Relaxed structures: CsBr3

Films of CsBr3 with (010) faces were cut to different thicknesses. Each has the bulk's composition, and bare surfaces. The in-plane lattice was held at the bulk's, and all atoms relaxed.

CsBr3 (Pnma), relaxed in r2SCAN:
{"group": "Pnma", "cell": {"a": 10.059, "b": 6.632, "c": 9.685}, "sites": [["Br", "4c", 0.0582, 0.75, 0.2618], ["Br", "4c", 0.1251, 0.25, 0.563], ["Br", "4c", 0.1762, 0.75, 0.883], ["Cs", "4c", 0.1853, 0.25, 0.0408]]}

CsBr3 (Pnma), relaxed in r2SCAN+rVV10:
{"group": "Pnma", "cell": {"a": 9.807, "b": 6.452, "c": 9.578}, "sites": [["Br", "4c", 0.0639, 0.75, 0.2591], ["Br", "4c", 0.1204, 0.25, 0.5605], ["Br", "4c", 0.1765, 0.75, 0.8779], ["Cs", "4c", 0.184, 0.25, 0.0406]]}

The (010) surface of CsBr3 (Pnma), 6.5 Å film, relaxed in r2SCAN:
16
Lattice="9.6849 0 0 0 10.0586 0 0 0 16.2732" pbc="T T F"
Br 8.469 1.754 6.334
Br 6.059 6.783 6.334
Br 0.539 3.708 6.431
Br 4.303 8.737 6.431
Br 2.583 0.527 6.527
Br 2.26 5.556 6.527
Cs 5.139 3.181 6.636
Cs 9.389 8.21 6.636
Cs 0.296 1.849 9.637
Cs 4.546 6.878 9.637
Br 7.425 4.502 9.746
Br 7.102 9.532 9.746
Br 5.382 1.321 9.843
Br 9.146 6.351 9.843
Br 3.626 3.276 9.939
Br 1.216 8.305 9.939

The (010) surface of CsBr3 (Pnma), 6.5 Å film, relaxed in PBEsol:
16
Lattice="9.5199 0 0 0 9.8803 0 0 0 16.2732" pbc="T T F"
Br 8.316 1.679 6.355
Br 0.549 3.602 6.42
Br 5.964 6.619 6.355
Br 4.211 8.542 6.42
Br 2.511 0.515 6.493
Br 2.249 5.455 6.493
Cs 5.039 3.098 6.682
Cs 9.241 8.038 6.682
Cs 0.279 1.842 9.591
Cs 4.481 6.782 9.591
Br 7.271 4.426 9.781
Br 7.009 9.366 9.781
Br 5.309 1.338 9.853
Br 3.556 3.261 9.918
Br 8.971 6.278 9.853
Br 1.204 8.201 9.918

The (010) surface of CsBr3 (Pnma), 9.8 Å film, relaxed in r2SCAN:
24
Lattice="9.6849 0 0 0 10.0586 0 0 0 19.5464" pbc="T T F"
Br 8.457 1.756 6.424
Br 6.07 6.786 6.424
Br 2.602 0.541 6.507
Cs 5.147 3.217 6.506
Br 0.526 3.716 6.459
Br 2.24 5.57 6.507
Cs 9.38 8.247 6.506
Br 4.317 8.745 6.459
Br 5.467 1.273 9.773
Cs 0.358 1.905 9.773
Br 3.702 3.265 9.773
Br 7.358 4.47 9.773
Br 9.061 6.302 9.773
Cs 4.484 6.934 9.773
Br 1.141 8.294 9.773
Br 7.17 9.499 9.773
Br 2.602 0.541 13.039
Cs 5.147 3.217 13.04
Br 2.24 5.57 13.039
Cs 9.38 8.247 13.04
Br 8.457 1.756 13.123
Br 0.526 3.716 13.087
Br 6.07 6.786 13.123
Br 4.317 8.745 13.087

The (010) surface of CsBr3 (Pnma), 9.8 Å film, relaxed in PBEsol:
24
Lattice="9.5199 0 0 0 9.8803 0 0 0 19.5464" pbc="T T F"
Br 2.529 0.547 6.532
Br 8.309 1.703 6.47
Br 0.538 3.628 6.495
Br 2.231 5.487 6.532
Br 5.971 6.643 6.47
Br 4.222 8.568 6.495
Cs 5.049 3.152 6.559
Cs 9.231 8.092 6.559
Br 5.394 1.281 9.773
Cs 0.329 1.893 9.773
Br 3.634 3.233 9.773
Br 7.197 4.385 9.773
Br 8.886 6.222 9.773
Cs 4.431 6.833 9.773
Br 1.126 8.173 9.773
Br 7.083 9.325 9.773
Br 2.529 0.547 13.014
Cs 5.049 3.152 12.987
Br 2.231 5.487 13.014
Cs 9.231 8.092 12.987
Br 8.309 1.703 13.076
Br 0.538 3.628 13.051
Br 5.971 6.643 13.076
Br 4.222 8.568 13.051

The (010) surface of CsBr3 (Pnma), 9.8 Å film, relaxed in HSE06:
24
Lattice="9.6874 0 0 0 10.3454 0 0 0 19.5464" pbc="T T F"
Br 2.76 0.42 6.16
Br 2.083 5.593 6.16
Br 0.443 3.718 6.265
Br 4.4 8.891 6.265
Br 8.419 1.756 6.398
Cs 5.115 3.355 6.426
Br 6.112 6.928 6.398
Cs 9.416 8.528 6.426
Br 5.463 1.44 9.773
Cs 0.344 2.04 9.773
Br 3.732 3.466 9.773
Br 7.454 4.767 9.773
Br 9.068 6.613 9.773
Cs 4.5 7.212 9.773
Br 1.112 8.639 9.773
Br 7.077 9.939 9.773
Br 8.419 1.756 13.148
Cs 5.115 3.355 13.12
Br 6.112 6.928 13.148
Cs 9.416 8.528 13.12
Br 0.443 3.718 13.281
Br 4.4 8.891 13.281
Br 2.76 0.42 13.387
Br 2.083 5.593 13.387

The (010) surface of CsBr3 (Pnma), 13.1 Å film, relaxed in r2SCAN:
32
Lattice="9.6849 0 0 0 10.0586 0 0 0 22.8195" pbc="T T F"
Br 8.46 1.699 6.351
Br 0.525 3.657 6.407
Br 6.067 6.728 6.351
Br 4.318 8.686 6.407
Br 2.6 0.481 6.479
Cs 5.145 3.15 6.526
Br 2.242 5.51 6.479
Cs 9.383 8.179 6.526
Cs 0.379 1.854 9.68
Cs 4.463 6.883 9.68
Br 5.461 1.243 9.787
Br 3.707 3.236 9.817
Br 7.369 4.431 9.762
Br 9.066 6.272 9.787
Br 1.136 8.266 9.817
Br 7.158 9.461 9.762
Br 8.549 1.793 13.003
Br 0.619 3.787 13.033
Br 5.978 6.822 13.003
Br 4.224 8.816 13.033
Br 2.527 0.598 13.058
Cs 5.222 3.175 13.139
Br 2.316 5.627 13.058
Cs 9.306 8.205 13.139
Cs 0.302 1.879 16.294
Br 7.443 4.548 16.34
Cs 4.54 6.909 16.294
Br 7.085 9.578 16.34
Br 5.367 1.372 16.413
Br 9.16 6.402 16.413
Br 3.618 3.331 16.468
Br 1.225 8.36 16.468

The (010) surface of CsBr3 (Pnma), 16.4 Å film, relaxed in r2SCAN:
40
Lattice="9.6849 0 0 0 10.0586 0 0 0 26.0927" pbc="T T F"
Br 8.458 1.75 6.362
Br 0.525 3.708 6.41
Br 6.069 6.779 6.362
Br 4.318 8.738 6.41
Br 2.602 0.533 6.469
Cs 5.146 3.207 6.487
Br 2.241 5.562 6.469
Cs 9.381 8.236 6.487
Br 5.457 1.267 9.744
Cs 0.373 1.886 9.699
Br 7.369 4.46 9.733
Br 9.07 6.297 9.744
Cs 4.47 6.916 9.699
Br 7.159 9.489 9.733
Br 3.703 3.261 9.765
Br 1.14 8.29 9.765
Br 2.537 0.599 13.046
Br 8.559 1.779 13.046
Cs 5.252 3.184 13.046
Br 0.617 3.783 13.046
Br 2.306 5.628 13.046
Br 5.969 6.809 13.046
Cs 9.275 8.213 13.046
Br 4.226 8.812 13.046
Br 5.457 1.267 16.349
Br 3.703 3.261 16.328
Br 9.07 6.297 16.349
Br 1.14 8.29 16.328
Cs 0.373 1.886 16.394
Br 7.369 4.46 16.36
Cs 4.47 6.916 16.394
Br 7.159 9.489 16.36
Br 2.602 0.533 19.623
Cs 5.146 3.207 19.606
Br 2.241 5.562 19.623
Cs 9.381 8.236 19.606
Br 8.458 1.75 19.731
Br 0.525 3.708 19.683
Br 6.069 6.779 19.731
Br 4.318 8.738 19.683

The (010) surface of CsBr3 (Pnma), 16.4 Å film, relaxed in PBEsol:
40
Lattice="9.5199 0 0 0 9.8803 0 0 0 26.0927" pbc="T T F"
Br 8.31 1.667 6.446
Br 5.969 6.607 6.446
Br 2.526 0.509 6.5
Br 0.539 3.591 6.464
Br 2.234 5.449 6.5
Br 4.221 8.531 6.464
Cs 5.046 3.111 6.58
Cs 9.234 8.051 6.58
Cs 0.343 1.882 9.73
Cs 4.417 6.822 9.73
Br 5.384 1.28 9.794
Br 3.635 3.235 9.804
Br 7.206 4.381 9.785
Br 8.896 6.221 9.794
Br 1.125 8.175 9.804
Br 7.073 9.322 9.785
Br 2.455 0.643 13.046
Br 8.413 1.768 13.046
Cs 5.146 3.155 13.046
Br 0.632 3.731 13.046
Br 2.305 5.583 13.046
Br 5.867 6.708 13.046
Cs 9.134 8.095 13.046
Br 4.128 8.671 13.046
Br 5.384 1.28 16.298
Br 3.635 3.235 16.288
Br 7.206 4.381 16.308
Br 8.896 6.221 16.298
Br 1.125 8.175 16.288
Br 7.073 9.322 16.308
Cs 0.343 1.882 16.363
Cs 4.417 6.822 16.363
Cs 5.046 3.111 19.512
Cs 9.234 8.051 19.512
Br 2.526 0.509 19.593
Br 8.31 1.667 19.647
Br 0.539 3.591 19.628
Br 2.234 5.449 19.593
Br 5.969 6.607 19.647
Br 4.221 8.531 19.628

The (010) surface of CsBr3 (Pnma), 16.4 Å film, relaxed in r2SCAN+rVV10:
40
Lattice="9.5621 0 0 0 9.826 0 0 0 26.0927" pbc="T T F"
Br 8.336 1.718 6.497
Br 6.007 6.631 6.497
Cs 5.084 3.129 6.616
Br 0.524 3.676 6.592
Cs 9.259 8.042 6.616
Br 4.257 8.589 6.592
Br 2.519 0.585 6.691
Br 2.262 5.498 6.691
Br 5.366 1.188 9.822
Cs 0.363 1.816 9.787
Br 3.612 3.176 9.841
Br 7.249 4.291 9.812
Br 8.978 6.101 9.822
Cs 4.418 6.729 9.787
Br 1.169 8.089 9.841
Br 7.094 9.204 9.812
Br 2.478 0.628 13.046
Br 8.402 1.727 13.046
Cs 5.179 3.109 13.046
Br 0.586 3.726 13.046
Br 2.303 5.541 13.046
Br 5.941 6.64 13.046
Cs 9.164 8.022 13.046
Br 4.195 8.639 13.046
Br 5.366 1.188 16.27
Cs 0.363 1.816 16.305
Br 3.612 3.176 16.252
Br 7.249 4.291 16.281
Br 8.978 6.101 16.27
Cs 4.418 6.729 16.305
Br 1.169 8.089 16.252
Br 7.094 9.204 16.281
Br 2.519 0.585 19.402
Br 2.262 5.498 19.402
Cs 5.084 3.129 19.477
Br 0.524 3.676 19.501
Cs 9.259 8.042 19.477
Br 4.257 8.589 19.501
Br 8.336 1.718 19.596
Br 6.007 6.631 19.596
